Relaxed structures: SrZrN2

In SrZrN2, every Sr atom was replaced by Mg, Cu or Cd. Each began in the structure of SrZrN2, and the atoms and the lattice relaxed within its symmetry.

SrZrN2 (R-3m), relaxed in PBE (VASP):
{"group": "R-3m", "cell": {"a": 3.387, "c": 17.804}, "sites": [["N", "6c", 0, 0, 0.2334], ["Sr", "3a", 0, 0, 0], ["Zr", "3b", 0, 0, 0.5]]}

MgZrN2 (R-3m), relaxed in PBE (VASP):
{"group": "R-3m", "cell": {"a": 3.225, "c": 15.444}, "sites": [["Mg", "3a", 0, 0, 0], ["N", "6c", 0, 0, 0.2461], ["Zr", "3b", 0, 0, 0.5]]}

CdZrN2 (R-3m), held on the lattice of SrZrN2, relaxed in PBE (VASP):
{"group": "R-3m", "cell": {"a": 3.387, "c": 17.803}, "sites": [["Cd", "3a", 0, 0, 0], ["N", "6c", 0, 0, 0.2331], ["Zr", "3b", 0, 0, 0.5]]}
